Relaxed structures from a DFT study of interstitial As in ZrO2 (Pca21)

They can include metastable forms and reference structures, such as a clean host or a free molecule. Learned potentials proposed many of the starting structures, and made any amorphous part.

A periodic cell (AsO64Zr32, charge +4, net moment 1 μB), relaxed in HSE06:
97
Lattice="10.5722 0 0 5.2861 -10.1442 0 5.2861 0 -10.1948" pbc="T T T"
Zr 13.314 -1.26 -10.182
Zr 8.014 -1.223 -10.192
Zr 10.62 -8.987 -10.086
Zr 13.353 -6.221 -10.122
Zr 18.623 -6.223 -10.109
Zr 10.692 -3.93 -10.137
Zr 15.974 -3.926 -10.143
O 14.572 -9.974 -8.959
O 11.918 -0.206 -8.983
O 19.844 -10.02 -8.883
O 11.979 -5.267 -8.9
O 17.272 -5.232 -8.899
O 14.636 -4.956 -8.918
O 9.346 -4.944 -8.909
O 6.648 -0.219 -8.874
O 8.679 -7.363 -8.475
O 6.024 -2.835 -8.453
O 11.356 -2.847 -8.499
O 13.975 -2.27 -8.463
O 8.658 -2.217 -8.462
O 16.557 -7.964 -8.433
O 13.949 -7.319 -8.402
O 11.27 -8.004 -8.299
Zr 13.089 -9.03 -7.68
Zr 18.254 -9.029 -7.744
Zr 13.073 -3.927 -7.675
Zr 7.777 -3.832 -7.661
Zr 10.424 -1.17 -7.674
Zr 10.414 -6.311 -7.62
Zr 15.703 -6.31 -7.607
Zr 5.086 -1.211 -7.599
O 8.965 -10.122 -6.401
O 14.455 -10.012 -6.385
O 11.838 -5.327 -6.36
O 6.533 -5.237 -6.368
O 14.473 -4.918 -6.382
O 9.182 -4.823 -6.401
O 11.739 -0.158 -6.393
O 6.591 -0.195 -6.227
O 12.495 -2.945 -5.98
O 9.934 -2.311 -5.988
O 7.399 -7.921 -5.859
O 7.261 -2.865 -5.896
O 4.53 -2.291 -5.911
O 12.657 -7.989 -5.8
O 15.245 -7.289 -5.831
O 9.834 -7.159 -5.846
Zr 8.083 -6.027 -5.161
Zr 13.487 -6.202 -5.084
Zr 10.813 -3.951 -5.142
Zr 5.511 -3.859 -5.107
Zr 8.394 -1.339 -5.081
Zr 16.173 -8.963 -5.029
Zr 13.38 -1.487 -4.987
Zr 9.156 -8.78 -4.894
As 11.714 -9.115 -4.846
O 7.549 -9.86 -3.972
O 12.819 -9.962 -3.861
O 10.057 -0.214 -3.892
O 4.869 -0.129 -3.933
O 6.771 -5.217 -3.784
O 12.068 -5.222 -3.791
O 9.441 -4.958 -3.822
O 14.716 -4.899 -3.814
O 11.598 -2.667 -3.6
O 6.192 -2.777 -3.461
O 11.43 -7.933 -3.37
O 8.69 -7.37 -3.441
O 14.039 -7.305 -3.393
O 8.849 -2.371 -3.336
O 3.538 -2.309 -3.286
O 6.073 -7.908 -3.203
Zr 10.443 -6.279 -2.556
Zr 5.131 -6.267 -2.541
Zr 7.786 -3.888 -2.513
Zr 13.082 -3.909 -2.521
Zr 10.535 -1.431 -2.357
Zr 5.261 -1.413 -2.329
Zr 13.27 -8.697 -2.166
Zr 7.76 -8.721 -2.13
O 9.101 -10.101 -1.305
O 11.723 -5.2 -1.267
O 9.119 -4.999 -1.271
O 1.176 -0.067 -1.256
O 6.495 -0.049 -1.317
O 14.424 -10.117 -1.234
O 6.466 -5.222 -1.233
O 3.81 -4.979 -1.247
O 9.503 -7.522 -1.008
O 6.933 -2.688 -0.984
O 12.212 -2.692 -0.993
O 14.82 -7.528 -0.942
O 9.62 -2.411 -0.783
O 12.213 -7.748 -0.738
O 4.356 -2.366 -0.736
O 6.935 -7.803 -0.554
Zr 10.632 -8.991 -0.04

A periodic cell (AsO64Zr32, charge +3), relaxed in HSE06:
97
Lattice="10.5722 0 0 5.2861 -10.1442 0 5.2861 0 -10.1948" pbc="T T T"
Zr 18.685 -6.27 -10.186
Zr 10.704 -8.961 -10.114
Zr 8.07 -1.258 -10.149
O 9.361 -4.921 -8.952
O 11.997 -0.232 -8.979
O 14.68 -9.99 -8.925
O 19.919 -9.996 -8.887
O 12.013 -5.289 -8.949
O 17.291 -5.265 -8.944
O 14.655 -4.924 -8.95
O 6.724 -0.199 -8.912
O 16.591 -7.968 -8.411
O 8.695 -7.316 -8.393
O 13.982 -7.288 -8.404
O 6.021 -2.854 -8.418
O 11.326 -2.913 -8.408
O 8.679 -2.192 -8.361
O 13.976 -2.236 -8.418
O 11.33 -7.986 -8.293
Zr 13.183 -9.026 -7.755
Zr 18.295 -9.01 -7.764
Zr 10.449 -6.262 -7.689
Zr 15.721 -6.273 -7.671
Zr 7.77 -3.868 -7.72
Zr 13.08 -3.935 -7.702
Zr 10.485 -1.197 -7.662
Zr 5.107 -1.227 -7.642
O 8.995 -10.039 -6.373
O 14.512 -9.996 -6.389
O 11.894 -5.323 -6.407
O 6.526 -5.218 -6.413
O 14.498 -4.877 -6.396
O 9.203 -4.746 -6.444
O 6.704 -0.282 -6.401
O 11.781 -0.138 -6.387
O 12.543 -2.949 -5.898
O 12.771 -8.083 -5.772
O 7.414 -7.902 -5.807
O 15.26 -7.252 -5.839
O 9.924 -6.965 -5.79
O 7.269 -2.93 -5.83
O 4.602 -2.17 -5.834
O 9.995 -2.223 -5.84
Zr 8.048 -5.924 -5.177
As 11.604 -9.187 -5.136
Zr 16.045 -8.976 -5.067
Zr 13.496 -6.197 -5.097
Zr 10.815 -3.967 -5.134
Zr 5.463 -3.841 -5.1
Zr 8.307 -1.334 -5.14
Zr 13.333 -1.36 -5.035
Zr 9.206 -8.564 -4.936
O 6.989 -0.093 -3.906
O 14.789 -10.011 -3.81
O 12.043 -5.273 -3.849
O 6.726 -5.193 -3.816
O 9.375 -4.906 -3.847
O 14.683 -4.921 -3.846
O 12.1 -0.147 -3.813
O 9.363 -10.094 -3.672
O 8.611 -7.355 -3.383
O 11.37 -2.86 -3.375
O 11.343 -7.961 -3.31
O 13.977 -7.278 -3.308
O 6.058 -2.825 -3.315
O 3.404 -2.318 -3.306
O 8.712 -2.233 -3.295
O 6.026 -7.955 -3.239
Zr 10.454 -6.308 -2.582
Zr 5.151 -6.28 -2.541
Zr 13.061 -3.951 -2.538
Zr 7.793 -3.873 -2.521
Zr 5.107 -1.284 -2.45
Zr 10.459 -1.235 -2.547
Zr 13.165 -8.902 -2.446
Zr 7.679 -9.007 -2.334
O 6.528 -5.28 -1.28
O 11.781 -5.3 -1.298
O 3.869 -4.938 -1.286
O 9.163 -4.931 -1.299
O 6.497 -0.182 -1.341
O 9.103 -10.04 -1.194
O 14.437 -10.007 -1.238
O 1.174 -0.193 -1.229
O 9.813 -7.352 -0.842
O 4.553 -7.322 -0.758
O 1.916 -2.911 -0.76
O 7.199 -2.884 -0.765
O 9.85 -2.258 -0.781
O 12.498 -7.967 -0.706
O 4.55 -2.261 -0.724
O 7.179 -7.964 -0.637
Zr 10.727 -8.993 -0.05
Zr 8.125 -6.256 -0.013
Zr 5.466 -3.938 0
Zr 10.735 -3.924 -0.031
Zr 8.118 -1.242 -0.02

A periodic cell (AsO64Zr32, charge +2, net moment 1 μB), relaxed in HSE06:
97
Lattice="10.5722 0 0 5.2861 -10.1442 0 5.2861 0 -10.1948" pbc="T T T"
Zr 16.063 -8.972 -10.193
Zr 16.06 -3.849 -10.186
Zr 8.169 -1.218 -10.194
Zr 13.349 -1.227 -10.181
Zr 13.638 -6.206 -10.14
Zr 18.591 -6.221 -10.119
Zr 10.752 -3.832 -10.101
As 11.108 -6.715 -9.928
O 19.933 -10.019 -8.908
O 14.67 -9.94 -8.926
O 17.318 -5.227 -8.883
O 14.779 -4.923 -8.898
O 6.727 -0.23 -8.929
O 12.027 -0.143 -8.92
O 12.191 -5.051 -8.848
O 9.298 -4.703 -8.79
O 11.216 -7.958 -8.516
O 16.603 -7.912 -8.409
O 13.965 -7.276 -8.361
O 8.641 -7.223 -8.367
O 6.006 -2.858 -8.357
O 11.307 -2.776 -8.384
O 13.953 -2.204 -8.394
O 8.648 -2.12 -8.337
Zr 13.083 -8.963 -7.667
Zr 18.341 -8.934 -7.637
Zr 15.747 -6.261 -7.579
Zr 7.748 -3.813 -7.619
Zr 5.119 -1.206 -7.594
Zr 10.417 -1.14 -7.623
Zr 10.281 -6.124 -7.488
Zr 13.098 -3.801 -7.545
O 9.139 -9.947 -6.36
O 14.414 -9.919 -6.374
O 6.5 -0.141 -6.383
O 11.787 -0.134 -6.366
O 6.486 -5.204 -6.335
O 11.734 -5.19 -6.315
O 9.09 -4.872 -6.293
O 14.409 -4.897 -6.346
O 7.186 -7.902 -5.867
O 12.451 -7.888 -5.939
O 9.809 -7.261 -5.818
O 15.137 -7.246 -5.787
O 7.184 -2.817 -5.816
O 12.472 -2.822 -5.78
O 4.532 -2.199 -5.841
O 9.856 -2.16 -5.805
Zr 10.743 -8.948 -5.103
Zr 16.026 -8.941 -5.085
Zr 13.344 -6.252 -5.11
Zr 5.449 -3.846 -5.088
Zr 8.091 -1.154 -5.107
Zr 13.372 -1.149 -5.068
Zr 8.061 -6.268 -5.04
Zr 10.724 -3.839 -5.035
O 9.368 -9.952 -3.819
O 14.642 -9.959 -3.825
O 6.697 -5.234 -3.806
O 12.023 -5.244 -3.79
O 9.36 -4.9 -3.793
O 14.634 -4.857 -3.822
O 6.718 -0.161 -3.83
O 11.998 -0.158 -3.825
O 6.057 -7.916 -3.314
O 11.33 -7.921 -3.326
O 8.664 -7.272 -3.258
O 13.959 -7.274 -3.309
O 6.015 -2.862 -3.282
O 3.366 -2.189 -3.258
O 8.659 -2.225 -3.304
O 11.313 -2.903 -3.229
Zr 5.115 -6.229 -2.689
Zr 13.057 -8.95 -2.556
Zr 10.451 -6.235 -2.563
Zr 5.134 -1.174 -2.558
Zr 10.391 -1.23 -2.609
Zr 7.798 -8.962 -2.548
Zr 7.768 -3.877 -2.542
Zr 13.091 -3.898 -2.507
O 9.18 -9.973 -1.274
O 14.431 -10.041 -1.299
O 6.477 -5.305 -1.272
O 9.199 -4.834 -1.267
O 1.29 -0.341 -1.332
O 6.519 -0.174 -1.277
O 11.793 -5.252 -1.245
O 3.877 -5.032 -1.235
O 4.691 -7.532 -0.832
O 9.909 -7.283 -0.769
O 7.226 -8.08 -0.665
O 12.563 -7.927 -0.745
O 2.006 -2.932 -0.67
O 7.221 -2.895 -0.749
O 4.603 -2.22 -0.737
O 9.898 -2.156 -0.705
Zr 5.456 -9.387 -0.063

A periodic cell (AsO64Zr32, charge +1), relaxed in HSE06:
97
Lattice="10.5722 0 0 5.2861 -10.1442 0 5.2861 0 -10.1948" pbc="T T T"
Zr 8.093 -1.179 -10.162
Zr 13.326 -1.166 -10.171
O 11.959 -5.176 -8.96
O 14.633 -4.714 -8.96
O 6.466 -0.226 -8.982
O 14.693 -9.979 -8.877
O 19.844 -9.895 -8.932
O 17.27 -5.212 -8.947
O 9.313 -4.85 -8.935
O 11.982 -0.124 -8.897
O 11.125 -7.724 -8.758
O 8.498 -7.22 -8.366
O 13.844 -6.915 -8.378
O 11.289 -2.877 -8.408
O 8.625 -2.16 -8.364
O 13.864 -2.158 -8.353
O 16.291 -7.963 -8.274
O 5.993 -2.889 -8.327
As 11.779 -9.029 -7.674
Zr 10.319 -6.157 -7.658
Zr 15.752 -6.002 -7.723
Zr 13.045 -3.907 -7.659
Zr 18.341 -8.97 -7.607
Zr 7.76 -3.833 -7.617
Zr 10.459 -1.278 -7.599
Zr 5.016 -1.216 -7.611
Zr 14.255 -8.553 -7.391
O 6.514 -5.277 -6.371
O 11.778 -5.288 -6.395
O 9.138 -4.926 -6.38
O 14.451 -4.927 -6.388
O 9.094 -10.032 -6.338
O 11.825 -0.231 -6.343
O 14.602 -10.105 -6.196
O 6.496 -0.582 -6.151
O 15.156 -7.368 -5.937
O 9.876 -7.314 -5.9
O 9.847 -2.318 -5.867
O 7.232 -7.989 -5.779
O 12.477 -2.918 -5.841
O 4.505 -2.3 -5.829
O 12.633 -8.008 -5.737
O 7.277 -3.015 -5.739
Zr 10.775 -9.046 -5.133
Zr 8.125 -6.299 -5.095
Zr 13.363 -6.256 -5.08
Zr 5.472 -3.902 -5.081
Zr 10.74 -3.938 -5.089
Zr 13.385 -1.257 -5.077
Zr 16.137 -9.047 -4.96
Zr 8.094 -1.26 -5.04
O 9.407 -10.008 -3.814
O 6.721 -5.294 -3.823
O 12.021 -5.267 -3.821
O 9.377 -4.942 -3.829
O 14.648 -4.91 -3.835
O 12.049 -0.205 -3.795
O 14.684 -10.005 -3.744
O 6.762 -0.176 -3.75
O 6.021 -7.965 -3.252
O 11.292 -7.947 -3.292
O 8.669 -7.298 -3.3
O 13.96 -7.285 -3.334
O 6 -2.882 -3.285
O 11.296 -2.894 -3.287
O 3.37 -2.22 -3.256
O 8.665 -2.255 -3.249
Zr 13.046 -8.938 -2.562
Zr 5.11 -6.255 -2.571
Zr 7.756 -3.918 -2.558
Zr 7.809 -8.962 -2.533
Zr 10.409 -6.286 -2.537
Zr 13.055 -3.89 -2.549
Zr 5.14 -1.2 -2.535
Zr 10.406 -1.24 -2.522
O 14.381 -9.985 -1.277
O 6.467 -5.245 -1.29
O 11.778 -5.234 -1.278
O 3.854 -4.875 -1.284
O 9.121 -4.896 -1.293
O 1.216 -0.187 -1.298
O 6.489 -0.179 -1.251
O 9.143 -9.954 -1.232
O 7.177 -7.929 -0.809
O 4.461 -7.285 -0.846
O 7.188 -2.861 -0.756
O 12.444 -7.922 -0.72
O 9.812 -7.272 -0.717
O 1.925 -2.835 -0.73
O 4.545 -2.167 -0.707
O 9.837 -2.166 -0.7
Zr 5.338 -8.982 -0.192
Zr 8.02 -6.237 -0.051
Zr 10.732 -8.969 -0.041
Zr 13.356 -6.237 -0.023
Zr 5.444 -3.873 -0.031
Zr 10.737 -3.837 -0.029

A periodic cell (AsO64Zr32, net moment 1 μB), relaxed in HSE06:
97
Lattice="10.5722 0 0 5.2861 -10.1442 0 5.2861 0 -10.1948" pbc="T T T"
Zr 16.004 -3.888 -10.184
Zr 8.071 -1.152 -10.164
Zr 18.596 -6.334 -10.144
O 9.895 -2.182 -10.005
Zr 10.862 -4.047 -9.889
O 19.906 -9.989 -8.986
O 14.593 -9.906 -8.965
O 6.692 -0.19 -8.974
O 11.969 -0.212 -9.002
O 17.286 -5.257 -8.899
O 14.673 -4.916 -8.911
O 12.085 -5.338 -8.817
O 9.349 -4.94 -8.842
O 16.592 -7.943 -8.455
O 13.952 -7.28 -8.375
O 5.972 -2.898 -8.378
O 13.912 -2.198 -8.4
O 11.26 -7.987 -8.343
O 8.655 -7.314 -8.35
O 11.327 -3.011 -8.114
O 8.455 -2.067 -8.056
Zr 10.349 -1.246 -7.75
Zr 13.062 -8.969 -7.695
Zr 18.308 -8.994 -7.688
Zr 15.705 -6.287 -7.654
Zr 5.112 -1.185 -7.696
Zr 10.401 -6.304 -7.58
Zr 7.731 -3.892 -7.592
Zr 13.125 -3.885 -7.57
O 9.166 -9.944 -6.47
O 6.515 -0.177 -6.454
O 11.759 -0.187 -6.461
O 14.452 -9.945 -6.42
O 6.477 -5.251 -6.347
O 11.79 -5.276 -6.327
O 9.114 -4.886 -6.326
O 14.455 -4.905 -6.335
O 7.202 -7.941 -5.857
O 12.497 -7.908 -5.877
O 15.137 -7.272 -5.852
O 4.565 -2.179 -5.899
O 9.825 -7.214 -5.787
O 7.188 -2.907 -5.767
O 12.54 -2.925 -5.766
O 9.901 -2.177 -5.791
Zr 10.766 -8.888 -5.255
Zr 16.006 -8.975 -5.153
Zr 8.133 -1.205 -5.196
Zr 13.329 -1.162 -5.185
Zr 8.036 -6.235 -5.052
Zr 13.384 -6.245 -5.088
Zr 5.418 -3.862 -5.109
Zr 10.74 -3.897 -5.097
O 9.198 -9.713 -4.013
O 6.768 -0.08 -3.994
O 14.632 -9.967 -3.874
O 11.936 -0.158 -3.885
O 11.99 -5.289 -3.806
O 6.685 -5.163 -3.774
O 9.352 -4.875 -3.803
O 14.639 -4.846 -3.783
O 3.288 -2.061 -3.458
O 5.981 -2.715 -3.356
O 11.228 -8.002 -3.291
O 5.969 -7.911 -3.297
O 13.928 -7.271 -3.324
O 11.267 -2.892 -3.266
O 8.607 -2.192 -3.283
O 8.569 -7.188 -3.219
Zr 5.128 -0.705 -2.869
Zr 7.676 -8.921 -2.592
Zr 13.091 -8.94 -2.607
Zr 10.398 -6.262 -2.558
Zr 10.394 -1.182 -2.602
Zr 5.086 -6.236 -2.477
Zr 7.792 -3.883 -2.508
Zr 13.007 -3.875 -2.542
As 4.859 -2.811 -1.73
O 9.16 -9.992 -1.358
O 6.498 -0.163 -1.388
O 14.426 -9.978 -1.333
O 11.699 -5.218 -1.266
O 3.67 -5.144 -1.266
O 9.125 -4.896 -1.264
O 1.205 -0.186 -1.33
O 6.531 -5.364 -1.194
O 12.488 -7.969 -0.787
O 9.886 -2.194 -0.754
O 7.233 -8.011 -0.698
O 4.566 -7.338 -0.722
O 9.863 -7.288 -0.743
O 1.997 -2.865 -0.713
O 7.275 -2.921 -0.648
Zr 10.734 -8.99 -0.052
Zr 5.437 -8.989 -0.029
Zr 8.121 -6.304 -0.011
Zr 8.104 -1.188 -0.049

A periodic cell (AsO64Zr32, charge -1), relaxed in HSE06:
97
Lattice="10.5722 0 0 5.2861 -10.1442 0 5.2861 0 -10.1948" pbc="T T T"
Zr 18.666 -6.315 -10.098
Zr 15.962 -4.001 -10.137
Zr 10.651 -3.842 -10.149
As 15.366 -7.189 -9.815
O 14.604 -10.052 -8.979
O 19.946 -9.992 -8.979
O 6.681 -0.213 -8.979
O 9.342 -4.926 -8.886
O 14.487 -4.727 -8.856
O 11.961 -0.259 -8.915
O 11.915 -5.229 -8.841
O 17.307 -5.2 -8.814
O 11.265 -7.942 -8.474
O 13.975 -7.257 -8.482
O 5.957 -2.883 -8.368
O 8.62 -2.235 -8.42
O 11.225 -2.887 -8.314
O 13.88 -2.145 -8.3
O 8.569 -7.221 -8.209
Zr 13.03 -9.017 -7.766
Zr 5.09 -1.207 -7.671
Zr 18.29 -8.957 -7.637
Zr 10.4 -6.263 -7.604
Zr 7.765 -3.861 -7.591
Zr 13.02 -3.867 -7.582
Zr 10.381 -1.194 -7.615
O 16.452 -8.108 -7.412
Zr 15.672 -6.194 -7.444
O 14.399 -9.959 -6.444
O 9.138 -9.945 -6.448
O 11.825 -0.266 -6.369
O 6.511 -0.176 -6.437
O 6.516 -5.26 -6.266
O 11.745 -5.235 -6.292
O 9.138 -4.86 -6.35
O 14.408 -4.868 -6.318
O 12.514 -7.889 -6.174
O 9.839 -7.25 -5.866
O 12.489 -2.857 -5.776
O 7.186 -2.841 -5.806
O 4.573 -2.161 -5.788
O 9.813 -2.171 -5.822
O 7.391 -8.056 -5.472
O 15.034 -7.163 -5.517
Zr 10.764 -8.938 -5.239
Zr 16.066 -8.879 -5.204
Zr 5.416 -3.882 -5.052
Zr 10.72 -3.836 -5.061
Zr 8.088 -1.121 -5.094
Zr 13.358 -1.136 -5.137
Zr 13.201 -6.382 -4.956
Zr 8.126 -6.234 -5.04
O 11.631 -7.545 -3.971
O 9.361 -9.913 -3.909
O 14.652 -9.938 -3.924
O 6.656 -0.051 -3.864
O 6.734 -5.23 -3.765
O 9.372 -4.88 -3.83
O 14.623 -4.871 -3.766
O 11.986 -0.166 -3.84
O 11.997 -5.109 -3.746
O 5.994 -2.859 -3.276
O 11.263 -2.812 -3.256
O 3.346 -2.183 -3.287
O 8.608 -2.162 -3.285
O 5.962 -7.94 -3.21
O 8.733 -7.236 -3.198
O 13.85 -7.202 -2.989
Zr 10.532 -6.335 -2.651
Zr 5.083 -1.181 -2.685
Zr 7.739 -8.918 -2.618
Zr 10.387 -1.099 -2.618
Zr 5.076 -6.243 -2.528
Zr 7.78 -3.857 -2.528
Zr 13.059 -3.848 -2.513
Zr 12.877 -8.875 -2.421
O 10.945 -8.227 -1.856
O 9.085 -10.078 -1.361
O 6.672 -0.493 -1.392
O 14.446 -9.942 -1.343
O 6.392 -5.177 -1.273
O 9.109 -4.941 -1.307
O 1.207 -0.171 -1.309
O 11.751 -5.431 -1.186
O 3.801 -4.862 -1.216
O 7.251 -7.898 -0.777
O 12.458 -2.947 -0.709
O 4.582 -2.159 -0.736
O 9.861 -2.246 -0.726
O 4.606 -7.201 -0.639
O 7.25 -2.983 -0.615
O 12.703 -8.216 -0.229
Zr 10.776 -9.495 -0.15
Zr 5.423 -8.955 -0.055
Zr 7.834 -6.082 -0.033
Zr 8.188 -1.251 -0.024
Zr 2.73 -1.246 -0.045

A periodic cell (AsO64Zr32, charge -2, net moment 1 μB), relaxed in HSE06:
97
Lattice="10.5722 0 0 5.2861 -10.1442 0 5.2861 0 -10.1948" pbc="T T T"
Zr 18.703 -6.335 -10.194
Zr 10.732 -3.917 -10.185
Zr 8.119 -1.177 -10.178
O 12.014 -0.249 -9.086
O 20.026 -10.048 -8.983
O 12.048 -5.277 -8.963
O 17.326 -5.283 -8.953
O 14.717 -9.994 -8.881
O 9.384 -4.947 -8.926
O 14.682 -4.923 -8.948
O 6.788 -0.185 -8.923
O 13.975 -7.316 -8.653
O 16.668 -7.977 -8.489
O 8.722 -7.338 -8.396
O 6.037 -2.916 -8.382
O 8.68 -2.25 -8.384
O 13.985 -2.237 -8.412
O 11.372 -7.976 -8.312
O 11.315 -2.942 -8.344
Zr 18.407 -9.131 -7.904
Zr 15.703 -6.333 -7.752
Zr 10.464 -6.305 -7.653
Zr 7.792 -3.927 -7.692
Zr 13.103 -3.922 -7.682
Zr 5.22 -1.201 -7.645
Zr 10.453 -1.225 -7.6
Zr 13.213 -8.849 -7.532
O 12.083 -0.527 -6.625
O 14.721 -7.635 -6.452
O 9.275 -9.954 -6.449
O 6.613 -5.341 -6.416
O 11.897 -5.307 -6.418
O 14.538 -4.937 -6.419
O 9.276 -4.809 -6.409
O 6.571 -0.204 -6.388
O 14.45 -10.092 -6.303
O 7.234 -2.957 -5.852
O 9.936 -7.178 -5.77
O 12.613 -2.997 -5.778
O 4.622 -2.231 -5.821
O 9.91 -2.235 -5.783
O 12.483 -7.98 -5.69
As 7.205 -8.21 -5.59
Zr 13.398 -1.179 -5.162
Zr 10.745 -8.975 -5.135
Zr 13.486 -6.217 -5.066
Zr 5.471 -4.005 -5.099
Zr 10.857 -3.904 -5.131
Zr 8.066 -1.265 -5.113
Zr 8.264 -5.991 -5.029
Zr 15.441 -8.601 -4.751
O 15.605 -6.536 -4.628
O 9.294 -9.946 -3.876
O 11.875 -0.279 -3.874
O 6.62 -0.247 -3.874
O 12.034 -5.314 -3.834
O 6.836 -5.113 -3.799
O 9.466 -4.838 -3.805
O 14.524 -4.669 -3.756
O 14.447 -10.048 -3.741
O 13.865 -7.406 -3.288
O 5.99 -2.868 -3.273
O 11.291 -2.924 -3.262
O 8.643 -2.218 -3.278
O 11.215 -8.036 -3.231
O 3.291 -2.119 -3.224
O 8.611 -7.154 -3.125
O 5.823 -8.15 -2.854
Zr 7.707 -8.962 -2.642
Zr 10.451 -6.291 -2.551
Zr 5.096 -6.233 -2.568
Zr 5.063 -1.213 -2.599
Zr 10.442 -1.189 -2.594
Zr 12.946 -9.071 -2.529
Zr 13.038 -3.86 -2.534
Zr 7.795 -3.839 -2.497
O 9.132 -9.955 -1.289
O 14.451 -10.003 -1.274
O 6.488 -5.255 -1.303
O 11.807 -5.264 -1.284
O 3.853 -4.952 -1.272
O 9.18 -4.879 -1.289
O 1.254 -0.246 -1.285
O 6.473 -0.235 -1.335
O 9.942 -7.249 -0.75
O 9.894 -2.253 -0.778
O 7.272 -7.999 -0.722
O 12.525 -8.014 -0.737
O 4.6 -7.269 -0.655
O 1.963 -2.896 -0.675
O 7.229 -2.915 -0.694
O 4.592 -2.231 -0.735
Zr 5.545 -8.973 -0.052
Zr 8.115 -6.278 -0.107
Zr 10.711 -8.996 -0.048
Zr 10.777 -3.916 -0.017
Zr 8.168 -1.247 -0.039

A periodic cell (AsO64Zr32, charge -3), relaxed in HSE06:
97
Lattice="10.5722 0 0 5.2861 -10.1442 0 5.2861 0 -10.1948" pbc="T T T"
Zr 10.742 -3.922 -10.19
O 12.015 -0.235 -9.088
O 20.011 -10.039 -8.994
O 12.055 -5.273 -8.967
O 17.332 -5.288 -8.955
O 14.708 -9.987 -8.896
O 9.386 -4.942 -8.932
O 14.691 -4.923 -8.946
O 6.783 -0.188 -8.93
O 13.971 -7.312 -8.66
O 16.667 -7.981 -8.474
O 8.712 -7.335 -8.374
O 6.032 -2.931 -8.384
O 11.313 -2.949 -8.358
O 8.669 -2.247 -8.395
O 13.984 -2.235 -8.42
O 11.377 -7.98 -8.296
Zr 18.398 -9.122 -7.845
Zr 10.456 -6.301 -7.652
Zr 15.709 -6.33 -7.741
Zr 7.789 -3.922 -7.692
Zr 13.1 -3.91 -7.664
Zr 5.23 -1.193 -7.661
Zr 10.444 -1.229 -7.624
Zr 13.227 -8.848 -7.537
O 12.071 -0.585 -6.67
O 9.352 -9.999 -6.492
O 14.732 -7.649 -6.472
O 6.576 -5.302 -6.421
O 11.884 -5.297 -6.423
O 14.517 -4.949 -6.418
O 9.251 -4.828 -6.419
O 6.603 -0.2 -6.396
O 14.476 -10.095 -6.325
O 9.972 -7.165 -5.771
O 12.602 -2.982 -5.762
O 7.234 -2.943 -5.848
O 4.611 -2.237 -5.83
O 9.897 -2.247 -5.796
O 12.509 -7.994 -5.657
As 7.359 -8.346 -5.448
Zr 13.379 -1.096 -5.16
Zr 10.741 -8.981 -5.14
Zr 8.197 -6.017 -5.058
Zr 5.443 -3.977 -5.11
Zr 10.848 -3.906 -5.13
Zr 8.08 -1.246 -5.121
Zr 13.478 -6.226 -5.047
Zr 15.542 -8.609 -4.823
O 15.547 -6.579 -4.618
O 9.356 -9.993 -3.859
O 6.647 -0.236 -3.876
O 14.474 -10.007 -3.768
O 12.015 -5.31 -3.844
O 6.801 -5.129 -3.81
O 9.43 -4.844 -3.825
O 14.519 -4.661 -3.76
O 11.854 -0.38 -3.821
O 5.992 -2.869 -3.284
O 8.637 -2.205 -3.278
O 11.201 -8.035 -3.229
O 13.805 -7.315 -3.174
O 11.261 -2.959 -3.237
O 3.295 -2.123 -3.208
O 8.593 -7.129 -3.085
O 5.801 -8.161 -2.859
Zr 7.702 -8.969 -2.679
Zr 10.436 -6.281 -2.564
Zr 5.078 -6.237 -2.573
Zr 5.081 -1.216 -2.592
Zr 10.425 -1.191 -2.587
Zr 12.959 -9.047 -2.541
Zr 13.031 -3.854 -2.545
Zr 7.788 -3.85 -2.522
O 14.448 -9.996 -1.285
O 9.136 -9.944 -1.297
O 6.49 -5.256 -1.311
O 11.809 -5.268 -1.287
O 3.856 -4.94 -1.273
O 9.181 -4.863 -1.295
O 1.253 -0.239 -1.276
O 6.482 -0.22 -1.337
O 9.898 -2.242 -0.758
O 7.268 -7.995 -0.729
O 12.531 -8.018 -0.718
O 9.954 -7.233 -0.743
O 1.965 -2.894 -0.679
O 7.228 -2.907 -0.715
O 4.6 -2.219 -0.719
O 4.61 -7.258 -0.633
Zr 8.119 -6.278 -0.116
Zr 5.55 -8.97 -0.048
Zr 10.718 -8.985 -0.05
Zr 13.417 -6.329 -0.001
Zr 10.777 -3.917 -0.02
Zr 2.833 -1.166 -0.003
Zr 8.161 -1.238 -0.045
